Computed properties of IrRhCdIn (F-43m)

IrRhCdIn was derived from IrRhZnGa (F-43m) by replacing Zn by Cd, then replacing Ga by In.

r2SCAN: meta-GGA DFT (our DFT code), gave the structure
HSE06: hybrid DFT (our DFT code), relaxed for itself
PBEsol: plane-wave DFT (VASP), relaxed for itself
LDA+SOC: plane-wave DFT (our DFT code), relaxed for itself

Computing times, on virtual CPUs of a shared AMD EPYC server
Method | k-points | One run
r2SCAN (our DFT code) | 10×10×10 | 30 s on 1 CPU
r2SCAN (VASP) | 10×10×10 | not given
PBEsol (VASP) | 10×10×10 | not given
LDA+SOC (our DFT code) | 10×10×10 | 30 s on 1 CPU
OFR2 (VASP) | 10×10×10 | not given
rSCAN (GPAW) | 10×10×10 | not given
HSE06 (our DFT code) | 8×8×8 | 38 s on 4 CPUs
RPA@r2SCAN (VASP) | n/a | not given
One run is the wall time to compute the 4-atom cell from scratch, at fixed geometry with those k-points, plus any analysis of its bands, orbitals and charges, which differs between methods. The RPA's time for a cell covers about twenty starts of its program, on the primitive cell and several k-meshes, which count as one run.

The Fermi velocity is from interpolated bands, which at times puts it 10 to 20% too low. HSE06 tends to make a metal's bands too wide and its moments too large, so a GGA is often nearer to measurement. The density of states is a broadened average over interpolated bands, and can be 20% or more from the value at the Fermi level itself.

The crystal is cubic, F-43m (No. 216), with a = 6.405 Å. Its sites are Cd 4c (1/4, 1/4, 1/4); In 4d (1/4, 1/4, 3/4); Rh 4a (0, 0, 0); Ir 4b (0, 0, 1/2).

Property | r2SCAN | HSE06 | PBEsol | LDA+SOC
Formation energy (eV/atom) | −0.191 | −0.275 | −0.104 | −0.121
Volume per atom (Å³) | 16.42 | 16.36 | 16.22 | 15.75
Bulk modulus (GPa) | n/a | 178 | 186 | 200
Density of states at E_F (states/eV per atom) | 0.32 | 0.26 | 0.34 | 0.34
Shear modulus (GPa) | n/a | 77 | 71 | 72
Debye temperature from elasticity (K) | n/a | 317 | 303 | 305
Highest phonon at Γ (cm⁻¹) | 184 | 186 | 189 | 193
Mean Fermi velocity (10⁵ m/s) | 7.4 | 9.1 | 6.9 | 6.5

It has no band gap in r2SCAN, and the states at the Fermi level are mainly Rh d and Ir d. It has none in HSE06 either.

At 0 K, r2SCAN finds no imaginary vibration at the zone centre. The RPA's numerical error is about 5 meV per atom in a crystal with a clear gap and 15 in one without, or at times three times that, so it doesn't resolve smaller differences. In RPA@r2SCAN (VASP), at the r2SCAN geometry, this crystal's formation energy from the elements is −0.214 eV/atom.